Relaxed structures: SrN2

In SrN2, every Sr atom was replaced by Mg, Zn or Cd. Each began in the structure of SrN2, and the atoms and the lattice relaxed within its symmetry.

SrN2 (I4/mmm), relaxed in PBEsol (VASP):
{"group": "I4/mmm", "cell": {"a": 3.776, "c": 6.23}, "sites": [["N", "4e", 0, 0, 0.3997], ["Sr", "2a", 0, 0, 0]]}

MgN2 (I4/mmm), unstable to distortion according to a learned potential, relaxed in PBEsol (VASP):
{"group": "I4/mmm", "cell": {"a": 3.278, "c": 5.437}, "sites": [["Mg", "2a", 0, 0, 0], ["N", "4e", 0, 0, 0.3816]]}

MgN2 (I4/mmm), unstable to distortion according to a learned potential, relaxed in LDA (SIESTA):
{"group": "I4/mmm", "cell": {"a": 3.228, "c": 5.476}, "sites": [["Mg", "2a", 0, 0, 0], ["N", "4e", 0, 0, 0.3809]]}

ZnN2 (I4/mmm), unstable to distortion according to a learned potential, relaxed in PBEsol (VASP):
{"group": "I4/mmm", "cell": {"a": 4.635, "c": 4.662}, "sites": [["N", "4e", 0, 0, 0.3705], ["Zn", "2a", 0, 0, 0]]}

CdN2 (I4/mmm), unstable to distortion according to a learned potential, relaxed in r2SCAN (VASP):
{"group": "I4/mmm", "cell": {"a": 5.839, "c": 9.351}, "sites": [["Cd", "2a", 0, 0, 0], ["N", "4e", 0, 0, 0.4408]]}

CdN2 (I4/mmm), unstable to distortion according to a learned potential, relaxed in LDA (SIESTA):
{"group": "I4/mmm", "cell": {"a": 4.933, "c": 7.965}, "sites": [["Cd", "2a", 0, 0, 0], ["N", "4e", 0, 0, 0.4293]]}
